Computed properties of Ni4Cu4AlIn5 (Amm2)

Ni4Cu4AlIn5 was built from Co2Cu2Al3 (I4mm; itself made from Al by substitution) by replacing Co by Ni, then replacing 83.3% of the Al by In in an ordered pattern.

Our DFT code relaxed the cell in r2SCAN, with our DFT code's soft PAW datasets, plane waves to 500 eV, Gaussian smearing of 0.1 eV. That geometry also served for the hybrid HSE06 (our DFT code). A copy was also relaxed with the machine-learned potential PET-OMat-S.

Computing times, on virtual CPUs of a shared AMD EPYC server
Method | k-points | One run
r2SCAN (our DFT code) | 8×8×8 | 4.1 min on 2 CPUs
r2SCAN (GPAW) | 8×8×8 | not given
r2SCAN+rVV10 (our DFT code) | 8×8×8 | 1.8 min on 2 CPUs
HSE06 (our DFT code) | 8×8×8 | 2.2 min on 16 CPUs
PET-OMat-S | n/a | under 1 s on 1 CPU
One run is the wall time to compute the 14-atom cell from scratch, at fixed geometry with those k-points, plus any analysis of its bands, orbitals and charges, which differs between methods.

The properties listed below are for a state with no moment on Ni. HSE06 tends to make a metal's bands too wide and its moments too large, so a GGA is often nearer to measurement. The density of states is a broadened average over interpolated bands, and can be 20% or more from the value at the Fermi level itself.

Property | Method and value
Formation energy (eV/atom) | r2SCAN gives −0.057, PET-OMat-S gives −0.045
Volume per atom (Å³) | r2SCAN gives 14.58, PET-OMat-S gives 15.01
Density of states within 0.4 eV of E_F (states/eV per atom) | r2SCAN gives 0.38, HSE06 gives 0.27

It has no band gap in r2SCAN. It has none in HSE06 either.

At 0 K, PET-OMat-S finds it unstable, with imaginary vibration at the zone centre (down to 29i cm⁻¹). Its r2SCAN energy of mixing from Ni2Cu2Al3 and Ni2Cu2In3 in the I4mm structure is +23 meV/atom.

Orthorhombic, Amm2 (No. 38), with a = 4.394 Å, b = 4.393 Å, c = 21.141 Å
In 2a (0, 0, 0.0022), 2b (1/2, 0, 0.5038), 2b (1/2, 0, 0.3591), 2b (1/2, 0, 0.2063), 2a (0, 0, 0.7085)
Al 2a (0, 0, 0.8630)
Ni 2a (0, 0, 0.4241), 2b (1/2, 0, 0.9242), 2a (0, 0, 0.1363), 2b (1/2, 0, 0.6366)
Cu 2a (0, 0, 0.2895), 2b (1/2, 0, 0.7894), 2b (1/2, 0, 0.0781), 2a (0, 0, 0.5789)